Relaxed structures: SnGe9Si2

One point defect at a time was put into SnGe9Si2: Sn-on-Si antisite (site 2 of 2); Ge vacancy (site 5 of 9); Si-on-Ge antisite (site 8 of 9). The perfect cell has 36 atoms. Its lattice was held, and the atoms relaxed.

A neutral Sn-on-Si antisite (site 2 of 2) in SnGe9Si2 (Cm), 36-atom cell, relaxed in r2SCAN:
36
Lattice="6.6864 -6.0491 -0.0003 -6.6864 -6.0491 0.0003 4.8633 0 -10.3392" pbc="T T T"
Sn 11.518 -6.049 -10.334
Ge 4.109 -6.049 -8.993
Ge 4.245 -10.064 -8.854
Ge 4.245 -2.034 -8.854
Ge 1.833 -10.06 -8.571
Ge 1.728 -6.049 -8.575
Ge 1.833 -2.038 -8.571
Ge 1.136 -8.071 -7.281
Ge 7.99 -6.049 -7.32
Ge 1.136 -4.027 -7.281
Si -1.238 -8.033 -6.79
Sn 5.447 -6.049 -6.806
Si -1.238 -4.065 -6.79
Si 4.817 -8.198 -5.56
Si -1.796 -6.049 -5.617
Si 4.817 -3.9 -5.56
Ge 2.439 -8.089 -5.171
Ge -4.18 -6.049 -5.172
Ge 2.439 -4.009 -5.171
Ge 1.804 -10.093 -3.901
Ge 1.836 -6.049 -3.906
Ge 1.804 -2.005 -3.901
Ge 6.055 -8.077 -3.529
Ge -0.598 -6.049 -3.544
Ge 6.055 -4.021 -3.529
Ge -1.231 -8.062 -2.287
Ge 5.431 -6.049 -2.303
Ge -1.231 -4.036 -2.287
Ge -3.62 -8.061 -1.775
Ge 3.068 -6.049 -1.776
Ge -3.62 -4.037 -1.775
Ge 2.589 -8.062 -0.453
Ge -4.16 -6.049 -0.463
Ge 2.589 -4.036 -0.453
Sn 0.02 -8.072 -0.012
Sn 0.02 -4.026 -0.012

A neutral Sn-on-Si antisite (site 2 of 2) in SnGe9Si2 (Cm), 36-atom cell, relaxed in PBEsol:
36
Lattice="6.6781 -6.047 0.0006 -6.6781 -6.047 -0.0006 4.8558 0 -10.3327" pbc="T T T"
Sn 11.498 -6.047 -10.329
Ge 4.101 -6.047 -8.981
Ge 4.238 -10.06 -8.844
Ge 4.238 -2.035 -8.844
Ge 1.826 -10.055 -8.566
Ge 1.717 -6.047 -8.568
Ge 1.826 -2.039 -8.566
Ge 1.133 -8.069 -7.274
Ge 7.982 -6.047 -7.313
Ge 1.133 -4.025 -7.274
Si -1.235 -8.029 -6.784
Sn 5.441 -6.047 -6.796
Si -1.235 -4.065 -6.784
Si 4.809 -8.197 -5.556
Si -1.794 -6.047 -5.616
Si 4.809 -3.897 -5.556
Ge 2.435 -8.086 -5.169
Ge -4.172 -6.047 -5.171
Ge 2.435 -4.008 -5.169
Ge 1.802 -10.091 -3.901
Ge 1.836 -6.047 -3.907
Ge 1.802 -2.003 -3.901
Ge 6.05 -8.073 -3.528
Ge -0.594 -6.047 -3.547
Ge 6.05 -4.021 -3.528
Ge -1.229 -8.058 -2.287
Ge 5.42 -6.047 -2.302
Ge -1.229 -4.036 -2.287
Ge -3.619 -8.058 -1.777
Ge 3.057 -6.047 -1.777
Ge -3.619 -4.036 -1.777
Ge 2.589 -8.06 -0.452
Ge -4.157 -6.047 -0.464
Ge 2.589 -4.034 -0.452
Sn 0.023 -8.069 -0.015
Sn 0.023 -4.025 -0.015

A neutral Ge vacancy (site 5 of 9) in SnGe9Si2 (Cm), 36-atom cell, relaxed in r2SCAN:
35
Lattice="6.6864 -6.0491 -0.0003 -6.6864 -6.0491 0.0003 4.8633 0 -10.3392" pbc="T T T"
Sn 11.521 -6.049 -10.329
Ge 4.217 -6.049 -8.854
Ge 4.203 -10.072 -8.843
Ge 4.203 -2.026 -8.843
Ge 8.471 -8.063 -8.537
Ge 1.782 -6.049 -8.542
Ge 8.471 -4.035 -8.537
Ge 7.811 -6.049 -7.268
Ge 1.122 -8.051 -7.236
Ge 1.122 -4.047 -7.236
Si 5.425 -6.049 -6.788
Si -1.267 -4.036 -6.788
Si 5.419 -2.013 -6.789
Si 4.823 -8.05 -5.612
Si -1.789 -6.049 -5.593
Si 4.823 -4.048 -5.612
Ge -4.198 -6.049 -5.191
Ge 2.417 -7.996 -5.12
Ge 2.417 -4.102 -5.12
Ge 1.83 -10.065 -3.905
Ge 1.83 -2.033 -3.905
Ge -0.359 -6.049 -3.626
Ge 6.066 -8.063 -3.546
Ge 6.066 -4.035 -3.546
Ge -1.186 -8.012 -2.347
Ge 5.397 -6.049 -2.307
Ge -1.186 -4.087 -2.347
Ge 2.971 -6.049 -1.909
Ge -3.598 -8.049 -1.777
Ge -3.598 -4.049 -1.777
Ge 2.597 -8.045 -0.484
Ge 2.597 -4.053 -0.484
Ge -4.122 -6.049 -0.444
Sn 0.009 -8.071 -0.011
Sn 0.009 -4.028 -0.011

A neutral Ge vacancy (site 5 of 9) in SnGe9Si2 (Cm), 36-atom cell, relaxed in PBEsol:
35
Lattice="6.6781 -6.047 0.0006 -6.6781 -6.047 -0.0006 4.8558 0 -10.3327" pbc="T T T"
Sn 11.489 -6.047 -10.327
Ge 4.196 -10.067 -8.829
Ge 4.21 -6.047 -8.846
Ge 4.196 -2.027 -8.829
Ge 8.452 -8.062 -8.534
Ge 1.765 -6.047 -8.526
Ge 8.452 -4.032 -8.534
Ge 7.802 -6.047 -7.258
Ge 1.119 -8.053 -7.21
Ge 1.119 -4.041 -7.21
Si 5.415 -6.047 -6.774
Si -1.271 -4.031 -6.769
Si 5.407 -2.016 -6.768
Si 4.801 -8.041 -5.598
Si -1.764 -6.047 -5.571
Si 4.801 -4.053 -5.598
Ge -4.177 -6.047 -5.186
Ge 2.393 -7.915 -5.063
Ge 2.393 -4.179 -5.063
Ge 1.836 -10.051 -3.912
Ge 1.836 -2.043 -3.912
Ge -0.251 -6.047 -3.639
Ge 6.061 -8.054 -3.541
Ge 6.061 -4.04 -3.541
Ge -1.17 -7.995 -2.363
Ge -1.17 -4.099 -2.363
Ge 5.353 -6.047 -2.304
Ge 2.883 -6.047 -2.036
Ge -3.591 -8.043 -1.78
Ge -3.591 -4.051 -1.78
Ge 2.61 -8.022 -0.509
Ge 2.61 -4.072 -0.509
Ge -4.124 -6.047 -0.44
Sn 0.017 -8.071 -0.019
Sn 0.017 -4.024 -0.019

A neutral Si-on-Ge antisite (site 8 of 9) in SnGe9Si2 (Cm), 36-atom cell, relaxed in r2SCAN:
36
Lattice="6.6864 -6.0491 -0.0003 -6.6864 -6.0491 0.0003 4.8633 0 -10.3392" pbc="T T T"
Sn 4.856 -8.058 -10.317
Sn -1.812 -6.049 -10.319
Sn 4.856 -4.04 -10.317
Ge 4.211 -10.083 -8.847
Ge 4.166 -6.049 -8.837
Ge 4.211 -2.015 -8.847
Ge 8.472 -8.072 -8.554
Si 1.787 -6.049 -8.554
Ge 8.472 -4.026 -8.554
Ge 1.142 -8.033 -7.306
Ge 7.812 -6.049 -7.289
Ge 1.142 -4.065 -7.306
Si -1.237 -8.06 -6.802
Si 5.433 -6.049 -6.803
Si -1.237 -4.038 -6.802
Si 4.868 -8.068 -5.636
Si -1.825 -6.049 -5.635
Si 4.868 -4.03 -5.636
Ge 2.472 -8.064 -5.2
Ge -4.222 -6.049 -5.194
Ge 2.472 -4.034 -5.2
Ge 1.83 -10.082 -3.912
Ge 1.836 -6.049 -3.913
Ge 1.83 -2.017 -3.912
Ge 6.073 -8.066 -3.556
Ge -0.613 -6.049 -3.556
Ge 6.073 -4.032 -3.556
Ge -1.233 -8.066 -2.293
Ge 5.463 -6.049 -2.294
Ge -1.233 -4.032 -2.293
Ge -3.618 -8.063 -1.767
Ge 3.076 -6.049 -1.775
Ge -3.618 -4.035 -1.767
Ge 2.567 -8.061 -0.447
Ge -4.094 -6.049 -0.414
Ge 2.567 -4.037 -0.447

A neutral Si-on-Ge antisite (site 8 of 9) in SnGe9Si2 (Cm), 36-atom cell, relaxed in PBEsol:
36
Lattice="6.6781 -6.047 0.0006 -6.6781 -6.047 -0.0006 4.8558 0 -10.3327" pbc="T T T"
Sn 4.848 -8.055 -10.312
Sn -1.81 -6.047 -10.315
Sn 4.848 -4.039 -10.312
Ge 4.203 -10.079 -8.836
Ge 4.157 -6.047 -8.825
Ge 4.203 -2.015 -8.836
Ge 8.456 -8.069 -8.545
Si 1.779 -6.047 -8.547
Ge 8.456 -4.025 -8.545
Ge 1.139 -8.03 -7.299
Ge 7.8 -6.047 -7.28
Ge 1.139 -4.065 -7.299
Si -1.233 -8.058 -6.795
Si 5.426 -6.047 -6.794
Si -1.233 -4.037 -6.795
Si 4.862 -8.066 -5.634
Si -1.823 -6.047 -5.634
Si 4.862 -4.028 -5.634
Ge 2.47 -8.062 -5.2
Ge -4.215 -6.047 -5.194
Ge 2.47 -4.032 -5.2
Ge 1.829 -10.078 -3.912
Ge 1.836 -6.047 -3.914
Ge 1.829 -2.016 -3.912
Ge 6.067 -8.064 -3.557
Ge -0.61 -6.047 -3.558
Ge 6.067 -4.03 -3.557
Ge -1.232 -8.063 -2.293
Ge 5.456 -6.047 -2.292
Ge -1.232 -4.031 -2.293
Ge -3.618 -8.061 -1.768
Ge 3.068 -6.047 -1.775
Ge -3.618 -4.034 -1.768
Ge 2.566 -8.059 -0.446
Ge -4.086 -6.047 -0.413
Ge 2.566 -4.035 -0.446
